Computed properties of Ca2MnO4 (Pbam)

The starting structure is a calculated one from the Open Quantum Materials Database.

The geometry is from HSE06 (our DFT code, 420 eV cutoff) under symmetry constraints. Single-point runs followed with r2SCAN+rVV10 (our DFT code). Values from r2SCAN (our DFT code) and the machine-learned potential MACE-MPA-0 follow a separate relaxation.

Computing times, on virtual CPUs of a shared AMD EPYC server
Method | k-points | One run
HSE06 (our DFT code) | 4×3×8 | 2 min on 4 CPUs
r2SCAN (our DFT code) | 4×3×8 | 2.5 min on 1 CPU
r2SCAN+rVV10 (our DFT code) | 4×3×8 | 57 s on 1 CPU
TASK (VASP) | 4×3×8 | not given
MACE-MPA-0 | n/a | under 1 s on 1 CPU
PBEsol+DMFT (w2dynamics) | 12×6×4 | not given
One run is the wall time to compute the 14-atom cell from scratch, at fixed geometry with those k-points, plus any analysis of its bands, orbitals and charges, which differs between methods. DMFT's k-points and times are for primitive cells, which can have fewer atoms, and one run covers its bands and all the iterations of its loop.

The formation energy's elemental references include antiferromagnetic fcc Mn. Bulk Ca2MnO4 was computed with parallel spins. At its relaxed geometry under PBEsol, the lower of two antiparallel starts ends within 15 meV per magnetic atom, so the true order is left open.

The crystal is orthorhombic, Pbam (No. 55), with a = 5.663 Å, b = 9.337 Å, c = 3.093 Å. Its sites are O 4g (0.209, 0.048, 0), 4h (0.376, 0.315, 1/2); Ca 4g (0.081, 0.318, 0); Mn 2b (0, 0, 1/2). Ca has 7 O at 2.28 to 2.62 Å; Mn has 6 O at 1.86 to 2.00 Å.

Property | Method and value
Band gap (eV) | HSE06 gives 2.85, r2SCAN gives 1.75, r2SCAN+rVV10 gives 1.78
Formation energy (eV/atom) | HSE06 gives −2.474, r2SCAN gives −2.767
Spin moment per atom (μB) | HSE06 gives 0.43, r2SCAN gives 0.43, r2SCAN+rVV10 gives 0.43
Volume per atom (Å³) | HSE06 gives 11.68, r2SCAN gives 11.69, MACE-MPA-0 gives 12.10
Bulk modulus (GPa) | MACE-MPA-0 gives 125
Harmonic-mean electron mass (m_e) | r2SCAN gives 1.284, r2SCAN+rVV10 gives 1.231
Harmonic-mean hole mass (m_e) | r2SCAN gives 2.22, r2SCAN+rVV10 gives 2.21

Dynamical mean-field theory (PBEsol+DMFT in w2dynamics; U = 6.8 eV and J = 0.76 eV on Mn d; a static U of 8 eV on O p) describes the paramagnet at 600 K. Such results depend on U and J, and a gap is typically 0.6 eV off. The paramagnet is an insulator, whose states are 63% Mn d just below the gap and 62% just above. It has a gap of about 2.3 eV and unscreened d moments of up to 3.0 μB.

A sample of this composition has been made, with a cell that fits I41/acd (Autret et al., 2004).

At 0 K, PBEsol in our DFT code finds no imaginary vibration at the zone centre.